Relaxed structures: BaMoO4

In BaMoO4, a fraction x of the Ba atoms was replaced by Ca. Every composition used one cell of 12 atoms with 2 of these sites, and the atoms and the lattice relaxed.

BaMoO4 (I41/a), relaxed in vdW-DF2 (VASP):
{"group": "I4_1/a", "origin": 2, "cell": {"a": 5.725, "c": 13.072}, "sites": [["Ba", "4b", 0, 0.25, 0.625], ["Mo", "4a", 0, 0.25, 0.125], ["O", "16f", 0.119, 0.4841, 0.2019]]}

BaMoO4 (I41/a), relaxed in PBEsol+U (VASP):
{"group": "I4_1/a", "origin": 2, "cell": {"a": 5.571, "c": 12.597}, "sites": [["Ba", "4b", 0, 0.25, 0.625], ["Mo", "4a", 0, 0.25, 0.125], ["O", "16f", 0.1242, 0.4827, 0.2033]]}

BaMoO4 (I41/a), relaxed in WC (SIESTA):
{"group": "I4_1/a", "origin": 2, "cell": {"a": 5.572, "c": 12.745}, "sites": [["Ba", "4b", 0, 0.25, 0.625], ["Mo", "4a", 0, 0.25, 0.125], ["O", "16f", 0.1222, 0.486, 0.2033]]}

BaCaMo2O8 (I-4), relaxed in vdW-DF2 (VASP):
{"group": "I-4", "cell": {"a": 5.55, "c": 12.384}, "sites": [["Ba", "2a", 0, 0, 0], ["Ca", "2c", 0, 0.5, 0.25], ["Mo", "2b", 0, 0, 0.5], ["Mo", "2d", 0, 0.5, 0.75], ["O", "8g", 0.1164, 0.2421, 0.4167], ["O", "8g", 0.1493, 0.734, 0.8266]]}

BaCaMo2O8 (I-4), relaxed in PBEsol+U (VASP):
{"group": "I-4", "cell": {"a": 5.408, "c": 11.933}, "sites": [["Ba", "2a", 0, 0, 0], ["Ca", "2c", 0, 0.5, 0.25], ["Mo", "2b", 0, 0, 0.5], ["Mo", "2d", 0, 0.5, 0.75], ["O", "8g", 0.1218, 0.2409, 0.4153], ["O", "8g", 0.1537, 0.7314, 0.8285]]}

BaCaMo2O8 (I-4), relaxed in WC (SIESTA):
{"group": "I-4", "cell": {"a": 5.415, "c": 12.011}, "sites": [["Ba", "2a", 0, 0, 0], ["Ca", "2c", 0, 0.5, 0.25], ["Mo", "2b", 0, 0, 0.5], ["Mo", "2d", 0, 0.5, 0.75], ["O", "8g", 0.1213, 0.2428, 0.4149], ["O", "8g", 0.1545, 0.7334, 0.8286]]}

CaMoO4 (I41/a), relaxed in PBEsol+U (VASP):
{"group": "I4_1/a", "origin": 2, "cell": {"a": 5.197, "c": 11.293}, "sites": [["Ca", "4b", 0, 0.25, 0.625], ["Mo", "4a", 0, 0.25, 0.125], ["O", "16f", 0.1527, 0.4928, 0.2105]]}
